Relaxed structures from a DFT study of Bi on Se's site in WSe2 (P63/mmc)

They can include metastable forms and reference structures, such as a clean host or a free molecule. Learned potentials proposed many of the starting structures, and made any amorphous part.

A periodic cell (BiSe35W18, charge -1), relaxed in r2SCAN+rVV10:
54
Lattice="9.9001 0 0 4.95 8.5737 0 0 0 13.1509" pbc="T T T"
Se 1.65 0.954 1.608
Se 4.953 0.951 1.604
Se 8.256 0.954 1.608
Se 3.305 3.81 1.605
Se 6.603 3.809 1.604
Se 9.904 3.806 1.607
Se 4.953 6.667 1.604
Se 8.253 6.668 1.603
Se 11.552 6.668 1.603
W 3.3 1.899 3.266
W 6.594 1.899 3.265
W 9.897 1.898 3.276
W 4.949 4.757 3.267
W 8.246 4.758 3.264
W 11.55 4.758 3.265
W 6.598 7.612 3.265
W 9.897 7.614 3.268
W 13.197 7.61 3.264
Se 1.661 0.946 4.927
Se 8.245 0.945 4.927
Se 4.954 0.951 4.93
Se 3.307 3.81 4.929
Se 6.603 3.81 4.929
Se 9.903 3.819 4.926
Se 4.954 6.666 4.93
Se 8.254 6.666 4.929
Se 11.554 6.666 4.929
Bi 9.902 1.905 7.836
Se 3.304 1.899 8.231
Se 6.592 1.9 8.23
Se 4.946 4.757 8.228
Se 8.241 4.769 8.242
Se 11.55 4.766 8.235
Se 6.603 7.603 8.241
Se 13.194 7.609 8.233
Se 9.898 7.616 8.252
W 1.678 0.939 9.893
W 8.241 0.946 9.892
W 4.958 0.959 9.904
W 3.31 3.813 9.889
W 6.594 3.813 9.891
W 9.904 3.841 9.896
W 4.952 6.658 9.891
W 8.253 6.67 9.91
W 11.56 6.67 9.906
Se 9.902 1.902 11.502
Se 3.301 1.906 11.555
Se 6.6 1.908 11.556
Se 4.945 4.754 11.554
Se 8.235 4.755 11.556
Se 11.557 4.757 11.555
Se 6.588 7.607 11.556
Se 9.902 7.619 11.561
Se 13.208 7.613 11.557

A periodic cell (BiSe35W18, charge +1), relaxed in r2SCAN+rVV10:
54
Lattice="9.9001 0 0 4.95 8.5737 0 0 0 13.1509" pbc="T T T"
Se 1.652 0.953 1.602
Se 4.949 0.953 1.599
Se 8.253 0.953 1.602
Se 3.309 3.809 1.598
Se 6.603 3.809 1.595
Se 9.904 3.81 1.599
Se 4.957 6.667 1.597
Se 8.252 6.673 1.597
Se 11.549 6.67 1.595
W 3.299 1.904 3.261
W 6.587 1.901 3.256
W 9.899 1.897 3.261
W 4.952 4.756 3.257
W 8.242 4.761 3.253
W 11.549 4.76 3.253
W 6.593 7.61 3.259
W 9.897 7.615 3.26
W 13.196 7.608 3.255
Se 1.656 0.948 4.912
Se 8.243 0.947 4.904
Se 4.954 0.952 4.92
Se 3.308 3.817 4.916
Se 6.604 3.811 4.918
Se 9.904 3.822 4.902
Se 4.952 6.665 4.918
Se 8.254 6.67 4.917
Se 11.553 6.668 4.916
Bi 9.88 1.905 7.737
Se 3.285 1.917 8.211
Se 6.606 1.875 8.21
Se 8.275 4.731 8.236
Se 4.955 4.756 8.245
Se 11.569 4.763 8.217
Se 6.577 7.637 8.236
Se 9.888 7.615 8.234
Se 13.184 7.6 8.194
W 8.266 0.915 9.869
W 1.635 1.014 9.905
W 4.946 0.967 9.879
W 3.286 3.793 9.889
W 6.625 3.771 9.871
W 9.976 3.83 9.912
W 4.925 6.703 9.874
W 8.246 6.666 9.882
W 11.561 6.67 9.887
Se 6.604 1.887 11.539
Se 9.879 1.909 11.536
Se 4.961 4.766 11.51
Se 8.259 4.753 11.543
Se 6.596 7.639 11.533
Se 9.882 7.623 11.533
Se 3.296 1.902 11.561
Se 11.57 4.783 11.576
Se 13.19 7.613 11.562

A periodic cell (BiSe35W18, atomic moments summing to 0.9 μB), relaxed in r2SCAN+rVV10:
54
Lattice="9.9001 0 0 4.95 8.5737 0 0 0 13.1509" pbc="T T T"
Se 1.653 0.953 1.6
Se 4.953 0.95 1.597
Se 8.255 0.952 1.601
Se 3.308 3.811 1.597
Se 6.603 3.81 1.595
Se 9.905 3.807 1.6
Se 4.955 6.666 1.595
Se 8.255 6.668 1.596
Se 11.552 6.668 1.596
W 3.301 1.901 3.258
W 6.592 1.901 3.256
W 9.899 1.897 3.264
W 4.951 4.757 3.259
W 8.245 4.758 3.256
W 11.553 4.757 3.256
W 6.598 7.609 3.256
W 9.898 7.613 3.26
W 13.198 7.608 3.256
Se 1.663 0.944 4.912
Se 8.243 0.945 4.91
Se 4.954 0.951 4.92
Se 3.309 3.812 4.92
Se 6.604 3.81 4.92
Se 9.904 3.818 4.91
Se 4.955 6.665 4.92
Se 8.254 6.666 4.92
Se 11.555 6.666 4.919
Bi 9.887 1.894 7.779
Se 3.3 1.909 8.226
Se 6.588 1.888 8.216
Se 8.259 4.744 8.245
Se 4.95 4.758 8.245
Se 11.559 4.754 8.227
Se 6.591 7.631 8.244
Se 9.893 7.611 8.245
Se 13.184 7.612 8.216
W 8.243 0.946 9.883
W 1.673 0.986 9.911
W 4.954 0.959 9.897
W 3.293 3.802 9.895
W 6.611 3.782 9.885
W 9.944 3.814 9.913
W 4.934 6.689 9.885
W 8.25 6.666 9.899
W 11.56 6.664 9.897
Se 9.892 1.896 11.531
Se 4.957 4.763 11.53
Se 9.894 7.613 11.55
Se 3.309 1.904 11.571
Se 6.598 1.895 11.558
Se 8.252 4.749 11.552
Se 11.561 4.764 11.572
Se 6.593 7.625 11.551
Se 13.195 7.616 11.559

A periodic cell (BiSe75W38, charge -1), relaxed in r2SCAN+rVV10:
114
Lattice="-11.5501 -8.5737 0 -13.2001 5.7158 0 -6.6001 0 -13.1509" pbc="T T T"
Se -16.5 -7.622 -11.526
Se -24.751 -4.764 -11.523
Se -21.454 -4.762 -11.528
Se -18.151 -4.763 -11.526
Se -14.847 -4.761 -11.527
Se -26.397 -1.906 -11.525
Se -23.101 -1.905 -11.521
Se -19.802 -1.902 -11.524
Se -16.5 -1.902 -11.524
Se -13.201 -1.905 -11.521
Se -9.904 -1.909 -11.525
Se -24.75 0.952 -11.52
Se -21.452 0.952 -11.52
Se -18.151 0.952 -11.521
Se -14.85 0.952 -11.523
Se -11.555 0.952 -11.527
Se -8.251 0.951 -11.527
Se -19.801 3.806 -11.527
Se -16.499 3.807 -11.525
W -18.152 -6.669 -9.861
W -14.847 -6.668 -9.865
W -26.401 -3.811 -9.859
W -23.102 -3.811 -9.859
W -19.805 -3.808 -9.866
W -16.497 -3.808 -9.865
W -13.2 -3.811 -9.857
W -24.751 -0.953 -9.857
W -21.452 -0.953 -9.856
W -18.151 -0.954 -9.858
W -14.851 -0.952 -9.858
W -11.551 -0.952 -9.859
W -8.252 -0.958 -9.866
W -23.102 1.904 -9.856
W -19.801 1.904 -9.858
W -16.5 1.904 -9.858
W -13.202 1.905 -9.859
W -9.906 1.906 -9.867
W -18.151 4.757 -9.865
Se -16.492 -7.627 -8.208
Se -21.452 -4.764 -8.197
Se -18.151 -4.753 -8.208
Se -14.851 -4.764 -8.196
Se -11.551 -4.764 -8.192
Se -26.402 -1.905 -8.195
Se -23.101 -1.907 -8.192
Se -19.801 -1.907 -8.194
Se -16.5 -1.907 -8.195
Se -13.2 -1.905 -8.193
Se -9.9 -1.905 -8.194
Se -8.261 0.947 -8.208
Se -21.451 0.952 -8.192
Se -18.151 0.951 -8.193
Se -14.85 0.952 -8.192
Se -11.551 0.954 -8.196
Se -19.801 3.81 -8.196
Se -16.502 3.81 -8.195
Se -13.202 3.811 -8.194
Bi -18.152 -6.669 -5.29
Se -14.843 -6.668 -4.91
Se -11.552 -6.668 -4.914
Se -23.107 -3.808 -4.914
Se -19.806 -3.804 -4.91
Se -16.496 -3.804 -4.91
Se -13.196 -3.807 -4.914
Se -9.9 -3.81 -4.914
Se -21.452 -0.953 -4.914
Se -18.151 -0.956 -4.908
Se -14.849 -0.952 -4.912
Se -8.255 -0.96 -4.91
Se -4.948 -0.961 -4.909
Se -11.549 -0.95 -4.908
Se -19.801 1.899 -4.913
Se -16.502 1.903 -4.912
Se -13.203 1.907 -4.913
Se -9.91 1.906 -4.91
Se -14.855 4.764 -4.908
W -11.548 -4.763 -3.25
W -23.103 -1.903 -3.25
W -13.194 -7.62 -3.244
W -21.461 -4.757 -3.249
W -14.841 -4.758 -3.249
W -8.253 -4.766 -3.25
W -18.151 -4.731 -3.242
W -19.806 -1.899 -3.243
W -16.495 -1.899 -3.243
W -13.198 -1.903 -3.249
W -9.903 -1.912 -3.244
W -6.601 -1.917 -3.249
W -18.151 0.949 -3.248
W -8.277 0.938 -3.243
W -4.924 0.936 -3.242
W -14.851 0.953 -3.249
W -11.559 0.955 -3.243
W -16.499 3.802 -3.243
W -13.204 3.812 -3.249
Se -14.84 -6.659 -1.581
Se -11.548 -6.666 -1.585
Se -23.106 -3.807 -1.586
Se -19.815 -3.806 -1.581
Se -16.487 -3.805 -1.581
Se -13.196 -3.808 -1.586
Se -9.901 -3.814 -1.584
Se -6.602 -3.816 -1.585
Se -21.456 -0.951 -1.584
Se -18.151 -0.953 -1.583
Se -11.552 -0.952 -1.584
Se -8.249 -0.966 -1.582
Se -4.954 -0.967 -1.581
Se -14.846 -0.95 -1.584
Se -16.501 1.899 -1.583
Se -13.207 1.908 -1.584
Se -9.913 1.915 -1.582
Se -6.601 1.905 -1.634
Se -14.851 4.763 -1.584

A periodic cell (BiSe75W38, atomic moments summing to 0.9 μB), relaxed in r2SCAN+rVV10:
114
Lattice="-11.5501 -8.5737 0 -13.2001 5.7158 0 -6.6001 0 -13.1509" pbc="T T T"
Se -16.499 -7.623 -11.531
Se -24.752 -4.763 -11.524
Se -21.455 -4.76 -11.531
Se -18.15 -4.762 -11.531
Se -14.846 -4.762 -11.532
Se -26.396 -1.907 -11.528
Se -23.101 -1.904 -11.523
Se -19.802 -1.901 -11.527
Se -16.499 -1.902 -11.527
Se -13.201 -1.906 -11.524
Se -9.905 -1.91 -11.53
Se -24.75 0.951 -11.524
Se -21.452 0.951 -11.523
Se -18.151 0.95 -11.523
Se -14.851 0.952 -11.523
Se -11.557 0.951 -11.53
Se -8.252 0.95 -11.532
Se -19.801 3.804 -11.533
Se -16.498 3.806 -11.527
W -18.151 -6.67 -9.869
W -14.845 -6.666 -9.871
W -26.402 -3.811 -9.861
W -23.102 -3.811 -9.861
W -19.806 -3.808 -9.87
W -16.494 -3.809 -9.871
W -13.2 -3.811 -9.862
W -24.75 -0.953 -9.86
W -21.451 -0.953 -9.859
W -18.151 -0.955 -9.861
W -14.85 -0.953 -9.86
W -11.551 -0.953 -9.863
W -8.252 -0.962 -9.873
W -23.102 1.904 -9.861
W -19.801 1.903 -9.862
W -16.501 1.903 -9.86
W -13.202 1.905 -9.861
W -9.908 1.907 -9.873
W -18.151 4.755 -9.871
Se -16.491 -7.628 -8.217
Se -21.451 -4.765 -8.202
Se -18.151 -4.753 -8.218
Se -14.85 -4.764 -8.201
Se -11.551 -4.763 -8.196
Se -26.402 -1.904 -8.199
Se -23.101 -1.906 -8.196
Se -19.801 -1.908 -8.198
Se -16.499 -1.908 -8.199
Se -13.199 -1.906 -8.198
Se -9.9 -1.906 -8.201
Se -8.264 0.944 -8.221
Se -21.451 0.952 -8.196
Se -18.152 0.95 -8.196
Se -14.851 0.952 -8.196
Se -11.551 0.953 -8.2
Se -19.802 3.809 -8.201
Se -16.503 3.81 -8.199
Se -13.202 3.811 -8.197
Bi -18.176 -6.68 -5.351
Se -14.85 -6.655 -4.905
Se -11.551 -6.672 -4.915
Se -23.098 -3.818 -4.915
Se -19.779 -3.842 -4.894
Se -16.484 -3.811 -4.908
Se -13.204 -3.815 -4.904
Se -9.903 -3.817 -4.914
Se -21.446 -0.964 -4.919
Se -18.149 -0.958 -4.912
Se -14.853 -0.952 -4.913
Se -11.557 -0.96 -4.91
Se -8.269 -0.965 -4.917
Se -4.971 -0.923 -4.892
Se -19.804 1.906 -4.914
Se -16.508 1.912 -4.918
Se -13.204 1.903 -4.915
Se -9.912 1.889 -4.914
Se -14.856 4.766 -4.912
W -8.252 -4.772 -3.254
W -23.098 -1.911 -3.255
W -18.151 0.953 -3.254
W -14.858 0.956 -3.254
W -13.203 3.809 -3.253
W -13.198 -7.619 -3.245
W -21.456 -4.787 -3.25
W -18.097 -4.775 -3.217
W -14.858 -4.764 -3.236
W -11.547 -4.77 -3.249
W -19.799 -1.911 -3.249
W -16.496 -1.905 -3.243
W -13.204 -1.904 -3.247
W -9.909 -1.916 -3.243
W -6.625 -1.903 -3.248
W -11.561 0.945 -3.245
W -8.266 0.932 -3.242
W -4.942 0.999 -3.213
W -16.505 3.813 -3.249
Se -14.834 -6.667 -1.561
Se -11.542 -6.674 -1.586
Se -23.099 -3.816 -1.593
Se -19.796 -3.824 -1.589
Se -16.488 -3.796 -1.558
Se -13.194 -3.811 -1.584
Se -9.9 -3.822 -1.585
Se -6.604 -3.814 -1.593
Se -21.448 -0.961 -1.589
Se -18.154 -0.952 -1.589
Se -11.558 -0.959 -1.582
Se -8.261 -0.97 -1.574
Se -14.85 -0.944 -1.584
Se -4.96 -0.946 -1.586
Se -16.507 1.909 -1.589
Se -13.209 1.906 -1.589
Se -9.915 1.899 -1.578
Se -6.613 1.899 -1.584
Se -14.853 4.76 -1.589

A periodic cell (BiSe35W18, charge +1), relaxed in HSE06:
54
Lattice="9.9001 0 0 4.95 8.5737 0 0 0 13.1509" pbc="T T T"
Se 1.651 0.952 1.612
Se 4.949 0.952 1.608
Se 8.252 0.952 1.611
Se 3.308 3.809 1.607
Se 6.601 3.809 1.604
Se 9.903 3.81 1.608
Se 4.956 6.665 1.605
Se 8.251 6.671 1.607
Se 11.549 6.67 1.605
W 3.301 1.904 3.26
W 6.588 1.903 3.255
W 9.898 1.899 3.26
W 4.952 4.757 3.258
W 8.242 4.761 3.253
W 11.553 4.76 3.252
W 6.595 7.61 3.258
W 9.897 7.616 3.26
W 13.198 7.607 3.253
Se 1.656 0.947 4.9
Se 8.24 0.945 4.892
Se 4.953 0.952 4.91
Se 3.306 3.815 4.908
Se 6.603 3.811 4.91
Se 9.902 3.824 4.89
Se 4.952 6.664 4.91
Se 8.252 6.668 4.909
Se 11.553 6.667 4.907
Bi 9.874 1.904 7.737
Se 3.283 1.921 8.223
Se 6.606 1.875 8.216
Se 8.278 4.727 8.242
Se 11.569 4.763 8.226
Se 6.575 7.643 8.246
Se 9.888 7.615 8.238
Se 13.183 7.598 8.201
Se 4.955 4.759 8.255
W 8.271 0.913 9.866
W 1.63 1.022 9.917
W 4.945 0.964 9.877
W 3.284 3.793 9.892
W 6.625 3.769 9.87
W 9.982 3.826 9.919
W 4.921 6.707 9.875
W 8.247 6.663 9.88
W 11.557 6.668 9.886
Se 6.607 1.887 11.526
Se 9.879 1.909 11.54
Se 4.966 4.768 11.499
Se 8.261 4.753 11.534
Se 6.599 7.641 11.524
Se 9.883 7.623 11.524
Se 3.301 1.903 11.554
Se 11.57 4.784 11.572
Se 13.191 7.614 11.552

A periodic cell (BiSe35W18, net moment 1 μB), relaxed in HSE06:
54
Lattice="9.9001 0 0 4.95 8.5737 0 0 0 13.1509" pbc="T T T"
Se 4.952 0.949 1.606
Se 1.652 0.952 1.61
Se 8.254 0.951 1.611
Se 3.307 3.81 1.607
Se 6.602 3.809 1.605
Se 9.905 3.806 1.609
Se 4.954 6.665 1.605
Se 8.254 6.667 1.605
Se 11.551 6.667 1.606
W 3.302 1.902 3.258
W 6.593 1.901 3.256
W 9.899 1.897 3.264
W 4.951 4.758 3.259
W 8.246 4.758 3.255
W 11.553 4.758 3.256
W 6.599 7.61 3.256
W 9.898 7.614 3.26
W 13.199 7.608 3.256
Se 1.662 0.944 4.903
Se 8.242 0.944 4.901
Se 4.953 0.95 4.911
Se 3.308 3.811 4.911
Se 6.603 3.809 4.911
Se 9.903 3.817 4.9
Se 4.954 6.664 4.911
Se 8.253 6.666 4.91
Se 11.554 6.666 4.91
Bi 9.888 1.895 7.789
Se 3.301 1.91 8.235
Se 6.589 1.889 8.226
Se 11.56 4.755 8.237
Se 13.185 7.613 8.226
Se 8.26 4.744 8.254
Se 4.951 4.759 8.255
Se 6.592 7.631 8.254
Se 9.894 7.612 8.255
W 8.242 0.945 9.883
W 1.673 0.986 9.911
W 4.953 0.959 9.897
W 3.292 3.801 9.895
W 6.611 3.782 9.885
W 9.943 3.814 9.913
W 4.934 6.688 9.885
W 8.249 6.665 9.899
W 11.559 6.663 9.897
Se 6.599 1.896 11.549
Se 9.893 1.897 11.521
Se 8.253 4.75 11.542
Se 4.958 4.763 11.521
Se 6.594 7.625 11.541
Se 9.895 7.613 11.54
Se 13.196 7.617 11.55
Se 3.31 1.905 11.562
Se 11.562 4.765 11.563

A periodic cell (BiSe35W18, charge -1), relaxed in HSE06:
54
Lattice="9.9001 0 0 4.95 8.5737 0 0 0 13.1509" pbc="T T T"
Se 1.649 0.954 1.618
Se 4.952 0.95 1.613
Se 8.255 0.953 1.618
Se 3.304 3.809 1.614
Se 6.602 3.809 1.613
Se 9.903 3.806 1.617
Se 4.953 6.666 1.613
Se 8.252 6.667 1.613
Se 11.551 6.667 1.613
W 3.301 1.9 3.266
W 6.595 1.9 3.265
W 9.897 1.899 3.276
W 4.95 4.758 3.267
W 8.246 4.758 3.264
W 11.551 4.758 3.265
W 6.599 7.612 3.264
W 9.898 7.614 3.268
W 13.198 7.611 3.264
Se 1.66 0.946 4.918
Se 8.243 0.944 4.918
Se 4.953 0.95 4.92
Se 3.306 3.81 4.92
Se 6.602 3.809 4.92
Se 9.902 3.818 4.916
Se 4.954 6.665 4.921
Se 8.253 6.665 4.919
Se 11.553 6.666 4.92
Bi 9.903 1.906 7.845
Se 3.305 1.899 8.241
Se 6.593 1.9 8.239
Se 4.947 4.757 8.238
Se 11.551 4.767 8.244
Se 6.603 7.604 8.25
Se 13.195 7.61 8.242
Se 8.242 4.769 8.252
Se 9.899 7.616 8.262
W 1.677 0.938 9.893
W 8.24 0.946 9.892
W 4.957 0.958 9.904
W 3.309 3.813 9.889
W 6.593 3.812 9.891
W 9.904 3.84 9.896
W 4.951 6.657 9.891
W 8.252 6.669 9.91
W 11.559 6.67 9.906
Se 3.302 1.907 11.545
Se 6.601 1.909 11.546
Se 9.903 1.903 11.493
Se 4.946 4.755 11.545
Se 8.236 4.755 11.547
Se 11.558 4.758 11.546
Se 6.589 7.608 11.547
Se 13.208 7.614 11.547
Se 9.903 7.62 11.551

A periodic cell (BiSe35W18, charge +1), relaxed in DD-RSH-CAM:
54
Lattice="9.9001 0 0 4.95 8.5737 0 0 0 13.1509" pbc="T T T"
Se 1.652 0.952 1.607
Se 4.95 0.952 1.603
Se 8.252 0.952 1.606
Se 3.309 3.809 1.603
Se 6.601 3.809 1.599
Se 9.904 3.81 1.603
Se 4.957 6.665 1.601
Se 8.252 6.671 1.602
Se 11.549 6.67 1.6
W 3.301 1.905 3.26
W 6.588 1.903 3.255
W 9.898 1.899 3.259
W 4.952 4.757 3.257
W 8.242 4.762 3.252
W 11.552 4.76 3.252
W 6.594 7.61 3.257
W 9.897 7.616 3.26
W 13.198 7.607 3.253
Se 1.657 0.947 4.902
Se 8.24 0.945 4.894
Se 4.953 0.952 4.914
Se 3.307 3.816 4.911
Se 6.603 3.811 4.913
Se 9.903 3.825 4.892
Se 4.952 6.664 4.913
Se 8.253 6.669 4.913
Se 11.553 6.667 4.91
Bi 9.877 1.904 7.727
Se 3.283 1.919 8.22
Se 6.607 1.875 8.214
Se 8.277 4.728 8.24
Se 11.568 4.762 8.223
Se 6.576 7.641 8.243
Se 9.888 7.615 8.236
Se 13.184 7.599 8.199
Se 4.954 4.758 8.251
W 8.269 0.913 9.87
W 1.63 1.019 9.916
W 4.946 0.965 9.878
W 3.285 3.793 9.892
W 6.625 3.771 9.871
W 9.978 3.828 9.92
W 4.923 6.705 9.876
W 8.248 6.664 9.882
W 11.558 6.668 9.887
Se 6.606 1.888 11.532
Se 9.879 1.909 11.542
Se 4.964 4.767 11.505
Se 8.26 4.753 11.54
Se 6.599 7.64 11.529
Se 9.883 7.623 11.528
Se 3.299 1.902 11.557
Se 11.569 4.783 11.575
Se 13.191 7.613 11.558

A periodic cell (BiSe35W18, net moment 1 μB), relaxed in DD-RSH-CAM:
54
Lattice="9.9001 0 0 4.95 8.5737 0 0 0 13.1509" pbc="T T T"
Se 4.953 0.949 1.602
Se 1.653 0.952 1.605
Se 8.254 0.951 1.606
Se 3.308 3.811 1.603
Se 6.603 3.81 1.601
Se 9.905 3.807 1.605
Se 4.955 6.665 1.601
Se 8.255 6.667 1.601
Se 11.552 6.667 1.602
W 3.303 1.902 3.256
W 6.593 1.902 3.255
W 9.899 1.898 3.262
W 4.951 4.758 3.259
W 8.245 4.758 3.255
W 11.554 4.758 3.255
W 6.599 7.609 3.255
W 9.898 7.614 3.26
W 13.199 7.607 3.254
Se 1.664 0.943 4.903
Se 8.241 0.943 4.901
Se 4.954 0.951 4.914
Se 3.308 3.811 4.914
Se 6.603 3.81 4.915
Se 9.904 3.819 4.901
Se 4.955 6.665 4.915
Se 8.254 6.666 4.914
Se 11.555 6.666 4.913
Bi 9.885 1.892 7.783
Se 3.299 1.911 8.234
Se 6.587 1.889 8.221
Se 8.261 4.744 8.249
Se 4.952 4.76 8.249
Se 11.559 4.753 8.236
Se 6.592 7.633 8.249
Se 9.892 7.611 8.248
Se 13.183 7.61 8.222
W 8.24 0.944 9.884
W 1.674 0.987 9.918
W 4.953 0.957 9.896
W 3.295 3.804 9.897
W 6.612 3.782 9.886
W 9.943 3.813 9.919
W 4.934 6.688 9.886
W 8.25 6.665 9.899
W 11.558 6.664 9.897
Se 9.892 1.896 11.53
Se 4.96 4.764 11.526
Se 8.253 4.75 11.548
Se 6.595 7.624 11.548
Se 9.894 7.613 11.543
Se 3.312 1.905 11.567
Se 6.598 1.896 11.552
Se 11.562 4.765 11.568
Se 13.196 7.615 11.553

A periodic cell (BiSe35W18, charge -1), relaxed in DD-RSH-CAM:
54
Lattice="9.9001 0 0 4.95 8.5737 0 0 0 13.1509" pbc="T T T"
Se 1.649 0.954 1.617
Se 4.952 0.95 1.613
Se 8.255 0.953 1.617
Se 3.305 3.809 1.614
Se 6.602 3.809 1.613
Se 9.903 3.806 1.617
Se 4.953 6.666 1.613
Se 8.252 6.667 1.612
Se 11.552 6.667 1.612
W 3.301 1.9 3.266
W 6.595 1.9 3.265
W 9.898 1.899 3.276
W 4.95 4.758 3.267
W 8.247 4.758 3.264
W 11.551 4.758 3.265
W 6.599 7.612 3.264
W 9.898 7.614 3.268
W 13.198 7.611 3.264
Se 1.66 0.946 4.918
Se 8.244 0.944 4.918
Se 4.953 0.95 4.921
Se 3.306 3.81 4.92
Se 6.602 3.809 4.92
Se 9.903 3.818 4.917
Se 4.954 6.665 4.921
Se 8.253 6.666 4.92
Se 11.553 6.666 4.92
Bi 9.903 1.905 7.845
Se 3.304 1.899 8.241
Se 6.593 1.9 8.239
Se 4.947 4.757 8.237
Se 11.55 4.767 8.244
Se 6.603 7.604 8.25
Se 13.195 7.61 8.242
Se 8.242 4.769 8.251
Se 9.899 7.616 8.261
W 1.677 0.938 9.893
W 8.24 0.946 9.892
W 4.957 0.958 9.904
W 3.309 3.813 9.889
W 6.593 3.812 9.891
W 9.903 3.84 9.896
W 4.951 6.657 9.891
W 8.252 6.669 9.91
W 11.559 6.67 9.906
Se 3.301 1.907 11.546
Se 6.601 1.909 11.547
Se 9.903 1.903 11.493
Se 4.946 4.755 11.545
Se 8.236 4.755 11.547
Se 11.558 4.758 11.546
Se 6.589 7.608 11.547
Se 13.208 7.613 11.548
Se 9.903 7.62 11.552
